Relaxed structures: TaPd3

Films of TaPd3 with (100) faces were cut to different thicknesses. Each has the bulk's composition, and bare surfaces. The in-plane lattice was held at the bulk's, and all atoms relaxed.

The (100) surface of TaPd3 (I4/mmm), 3.9 Å film, relaxed in PBE (GPAW):
8
Lattice="8.0668 0 0 0 3.9253 0 0 0 14.9634" pbc="T T F"
Pd 0 1.963 6.161
Pd 2.315 0 6.498
Pd 5.752 0 6.498
Ta 4.033 1.963 7.1
Ta 0 0 7.863
Pd 1.718 1.963 8.466
Pd 6.349 1.963 8.466
Pd 4.033 0 8.802

The (100) surface of TaPd3 (I4/mmm), 5.9 Å film, relaxed in PBE (GPAW):
12
Lattice="8.0668 0 0 0 3.9253 0 0 0 16.9269" pbc="T T F"
Pd 2.187 0 6.453
Pd 5.88 0 6.453
Pd 0 1.963 6.558
Ta 4.033 1.963 6.661
Ta 0 0 8.463
Pd 4.033 0 8.463
Pd 2.041 1.963 8.463
Pd 6.026 1.963 8.463
Ta 4.033 1.963 10.266
Pd 0 1.963 10.369
Pd 2.187 0 10.474
Pd 5.88 0 10.474

The (100) surface of TaPd3 (I4/mmm), 7.9 Å film, relaxed in PBE (GPAW):
16
Lattice="8.0668 0 0 0 3.9253 0 0 0 18.8903" pbc="T T F"
Pd 2.213 0 6.457
Pd 5.854 0 6.457
Pd 0 1.963 6.467
Ta 4.033 1.963 6.742
Ta 0 0 8.274
Pd 4.033 0 8.543
Pd 2.028 1.963 8.458
Pd 6.039 1.963 8.458
Pd 0 1.963 10.347
Pd 2.005 0 10.433
Pd 6.062 0 10.433
Ta 4.033 1.963 10.616
Ta 0 0 12.148
Pd 4.033 0 12.423
Pd 1.82 1.963 12.433
Pd 6.247 1.963 12.433
